Computed properties of Ti8Ru3Cu5 (P4mm)

This crystal was modelled from Ti8Co3Cu5 (P4mm; itself made from TiCu by substitution) by replacing Co by Ru.

Our DFT code relaxed the cell in r2SCAN, with our DFT code's soft PAW datasets, plane waves to 500 eV, Gaussian smearing of 0.1 eV. A copy was also relaxed with the hybrid HSE06 (our DFT code), PBEsol (our DFT code) and the machine-learned potential SevenNet-0.

Computing times, on virtual CPUs of a shared AMD EPYC server
Method | k-points | One run
r2SCAN (our DFT code) | 8×8×3 | 1.8 min on 1 CPU
PBEsol (our DFT code) | 8×8×3 | 81 s on 1 CPU
mBEEF (VASP) | 8×8×3 | not given
r2SCAN (our DFT code, second run) | 8×8×3 | 80 s on 1 CPU
HSE06 (our DFT code) | 8×8×3 | 63 s on 12 CPUs
SevenNet-0 | n/a | under 1 s on 1 CPU
One run is the wall time to compute the 16-atom cell from scratch, at fixed geometry with those k-points, plus any analysis of its bands, orbitals and charges, which differs between methods.

HSE06 tends to make a metal's bands too wide and its moments too large, so a GGA is often nearer to measurement. The density of states is a broadened average over interpolated bands, and can be 20% or more from the value at the Fermi level itself.

The crystal is tetragonal, P4mm (No. 99), with a = 4.421 Å, c = 11.760 Å. Its sites are Ti 1b (1/2, 1/2, 0.8234), 2c (0, 1/2, 0.6752), 1b (1/2, 1/2, 0.3222), 2c (0, 1/2, 0.1763), 1a (0, 0, 0.8262), 1a (0, 0, 0.3218); Ru 1b (1/2, 1/2, 0.5640), 1b (1/2, 1/2, 0.0656), 1a (0, 0, 0.0659); Cu 2c (0, 1/2, 0.9385), 2c (0, 1/2, 0.4393), 1a (0, 0, 0.5522).

Property | Method and value
Formation energy (eV/atom) | r2SCAN gives −0.186, HSE06 gives −0.183, PBEsol gives −0.172, SevenNet-0 gives −0.278
Volume per atom (Å³) | r2SCAN gives 14.37, HSE06 gives 14.45, PBEsol gives 14.05, SevenNet-0 gives 14.97
Density of states within 0.4 eV of E_F (states/eV per atom) | r2SCAN gives 0.97, HSE06 gives 0.68, PBEsol gives 0.99

It has no band gap in r2SCAN. It has none in HSE06 either.

At 0 K, SevenNet-0 finds it unstable, with imaginary vibration at the zone centre (down to 34i cm⁻¹).